Relaxed structures: PtSSe

The S and Se atoms of PtSSe were arranged in different patterns on the sites that they share. All patterns used one cell of 12 atoms with 8 of these sites, and the atoms and the lattice relaxed.

PtSSe (P-1), relaxed in PBE+D3(BJ) (VASP):
{"group": "P-1", "cell": {"a": 3.668, "b": 6.054, "c": 6.106, "alpha": 62.87, "beta": 72.54, "gamma": 72.39}, "sites": [["Pt", "1a", 0, 0, 0], ["Pt", "1h", 0.5, 0.5, 0.5], ["S", "2i", 0.1171, 0.5501, 0.2156], ["Se", "2i", 0.3596, 0.9774, 0.3033]]}

PtSSe (P-1), P-1 order with 62% unlike pairs, relaxed in PBE+D3(BJ) (VASP):
{"group": "P-1", "cell": {"a": 6.018, "b": 6.032, "c": 7.349, "alpha": 72.39, "beta": 72.33, "gamma": 63.64}, "sites": [["Pt", "1a", 0, 0, 0], ["Pt", "1b", 0, 0, 0.5], ["Pt", "2i", 0.4962, 0.5064, 0.7426], ["S", "2i", 0.0422, 0.7177, 0.8093], ["S", "2i", 0.4553, 0.7951, 0.4348], ["Se", "2i", 0.0294, 0.6901, 0.3204], ["Se", "2i", 0.4731, 0.7978, 0.9354]]}

PtSSe (P1), relaxed in PBE+D3(BJ) (VASP):
12
Lattice="-3.1902 1.846 -4.7602 -3.1696 -1.8435 4.7478 0.0035 7.3538 -0.0094" pbc="T T T"
Se -2.127 3.671 -1.403
Se -5.321 5.513 -1.417
Se -2.108 7.359 -1.39
S -5.276 1.84 -1.302
Pt -3.205 1.84 -0.088
Pt -3.206 5.517 -0.096
S -4.237 0.006 1.108
S -1.083 1.84 1.09
S -4.251 3.677 1.088
Se -1.043 5.521 1.178
Pt -3.154 1.785 4.646
Pt -3.139 -1.795 4.661

PtSSe (P-1), P-1 order with 54% unlike pairs, relaxed in PBE+D3(BJ) (VASP):
{"group": "P-1", "cell": {"a": 6.032, "b": 6.052, "c": 7.341, "alpha": 72.41, "beta": 72.43, "gamma": 63.51}, "sites": [["Pt", "1e", 0.5, 0.5, 0], ["Pt", "1h", 0.5, 0.5, 0.5], ["Pt", "2i", 0.008, 0.9928, 0.2562], ["S", "2i", 0.2178, 0.5397, 0.3107], ["S", "2i", 0.2946, 0.9536, 0.4415], ["Se", "2i", 0.1885, 0.5353, 0.8179], ["Se", "2i", 0.3, 0.9708, 0.9288]]}
